Relaxed structures: Pt4Zn3Ga

In Pt4Zn3Ga, a fraction x of the Zn atoms was replaced by In. Every composition used one cell of 16 atoms with 6 of these sites, and the atoms and the lattice relaxed.

Pt4Zn3Ga (Fmmm), relaxed in r2SCAN:
{"group": "Fmmm", "cell": {"a": 5.684, "b": 5.687, "c": 14.129}, "sites": [["Ga", "4b", 0, 0, 0.5], ["Pt", "16j", 0.25, 0.25, 0.1235], ["Zn", "4a", 0, 0, 0], ["Zn", "8i", 0, 0, 0.249]]}

Pt4Zn3Ga (Fmmm), relaxed in PBEsol:
{"group": "Fmmm", "cell": {"a": 5.651, "b": 5.653, "c": 14.115}, "sites": [["Ga", "4b", 0, 0, 0.5], ["Pt", "16j", 0.25, 0.25, 0.1237], ["Zn", "4a", 0, 0, 0], ["Zn", "8i", 0, 0, 0.2491]]}

Pt4Zn2InGa (Amm2), relaxed in PBEsol:
{"group": "Amm2", "cell": {"a": 5.704, "b": 5.713, "c": 14.719}, "sites": [["Ga", "2a", 0, 0, 0.5023], ["Ga", "2b", 0.5, 0, 0.9994], ["In", "2a", 0, 0, 0.998], ["In", "2b", 0.5, 0, 0.7509], ["Pt", "8f", 0.2501, 0.2499, 0.6235], ["Pt", "8f", 0.2505, 0.2418, 0.3763], ["Zn", "2a", 0, 0, 0.2483], ["Zn", "2a", 0, 0, 0.752], ["Zn", "2b", 0.5, 0, 0.2489], ["Zn", "2b", 0.5, 0, 0.5009]]}

Pt4ZnIn2Ga (Fmm2), relaxed in r2SCAN:
{"group": "Fmm2", "cell": {"a": 5.797, "b": 5.798, "c": 15.286}, "sites": [["Ga", "4a", 0, 0, 0.5021], ["In", "4a", 0, 0, 0.2503], ["In", "4a", 0, 0, 0.9989], ["Pt", "8b", 0.25, 0.25, 0.1236], ["Pt", "8b", 0.25, 0.25, 0.3761], ["Zn", "4a", 0, 0, 0.7494]]}

Pt4ZnIn2Ga (started in Fmm2), relaxed in PBEsol:
{"group": "I4mm", "cell": {"a": 4.07, "c": 15.286}, "sites": [["Ga", "2a", 0, 0, 0.4983], ["In", "2a", 0, 0, 0.0009], ["In", "2a", 0, 0, 0.7497], ["Pt", "4b", 0, 0.5, 0.124], ["Pt", "4b", 0, 0.5, 0.3763], ["Zn", "2a", 0, 0, 0.2505]]}

Pt8ZnIn5Ga2 (Amm2), unstable to distortion according to a learned potential, relaxed in PBEsol:
{"group": "Amm2", "cell": {"a": 6.74, "b": 6.777, "c": 11.515}, "sites": [["Ga", "2a", 0, 0, 0.5028], ["Ga", "2b", 0.5, 0, 0.9987], ["In", "2a", 0, 0, 0.0044], ["In", "2a", 0, 0, 0.2638], ["In", "2a", 0, 0, 0.7503], ["In", "2b", 0.5, 0, 0.2444], ["In", "2b", 0.5, 0, 0.4995], ["Pt", "8f", 0.25, 0.2427, 0.6228], ["Pt", "8f", 0.2709, 0.2295, 0.875], ["Zn", "2b", 0.5, 0, 0.7446]]}

Pt4In3Ga (Fmmm), relaxed in r2SCAN (doubtful: the cells may differ in a second way, such as a distortion that only some of them made, so their differences needn't come from the stated change):
{"group": "Fmmm", "cell": {"a": 6.261, "b": 6.476, "c": 13.441}, "sites": [["Ga", "4b", 0, 0, 0.5], ["In", "4a", 0, 0, 0], ["In", "8i", 0, 0, 0.2519], ["Pt", "16j", 0.25, 0.25, 0.1167]]}

Pt4In3Ga (Fmmm), relaxed in PBEsol (doubtful: the cells may differ in a second way, such as a distortion that only some of them made, so their differences needn't come from the stated change):
{"group": "Fmmm", "cell": {"a": 6.248, "b": 6.446, "c": 13.354}, "sites": [["Ga", "4b", 0, 0, 0.5], ["In", "4a", 0, 0, 0], ["In", "8i", 0, 0, 0.2517], ["Pt", "16j", 0.25, 0.25, 0.1169]]}
